Crystal record: Cu3TaS4 (I-42m)

Cu3TaS4 was modelled from Cu3SbS4 (I-42m) by replacing Sb by Ta.

The geometry is from PBEsol (420 eV cutoff) under symmetry constraints. Values from the machine-learned potential PET-MAD-S 1.6 and r2SCAN follow a separate relaxation.

Computing times, on virtual CPUs of a shared Intel Xeon (Granite Rapids) server
Method | k-points | One run
PBEsol | 10×10×10 | 3.3 min on 1 CPU
r2SCAN | 10×10×10 | 2.7 min on 2 CPUs
PET-MAD-S 1.6 | n/a | under 1 s on 1 CPU
One run is the wall time to compute the 8-atom cell from scratch, at fixed geometry with those k-points, plus any analysis of its bands, orbitals and charges, which differs between methods.

The formation energy's elemental references include the S8 molecule.

The crystal is tetragonal (I-42m). Its primitive cell in extended XYZ format, in Å:
8
Lattice="-2.6354 2.6354 5.2293 2.6354 -2.6354 5.2293 2.6354 2.6354 -5.2293" pbc="T T T"
S 1.329 1.329 -1.33
S -1.306 1.306 6.56
S 1.306 -1.306 6.56
S 1.306 1.306 3.899
Cu 2.635 0 2.615
Cu 0 2.635 2.615
Cu 0 0 5.229
Ta 0 0 0

Ta has 4 S at 2.30 Å; Cu has 4 S at 2.26 to 2.28 Å.

Property | PBEsol | PET-MAD-S 1.6 | r2SCAN
Band gap (eV) | 0.56 | n/a | 0.75
Formation energy (eV/atom) | −0.551 | −0.670 | −0.682
Volume per atom (Å³) | 18.16 | 18.64 | 18.69
Bulk modulus (GPa) | 93 | 83 | 85
Harmonic-mean electron mass (m_e) | 0.468 | n/a | 0.496
Shear modulus (GPa) | 20 | 20 | 23
Debye temperature from elasticity (K) | 237 | 241 | 258
Highest TO phonon at Γ (cm⁻¹) | 411 | 394 | 416

In PBEsol the gap is indirect; the valence edge is mainly S p and Cu d; the conduction edge is mainly Ta d.

A sample of this composition has been made, with a cell that fits P-43m (quoted by Salas et al., 2014).

At 0 K, PBEsol finds no imaginary vibration at the zone centre.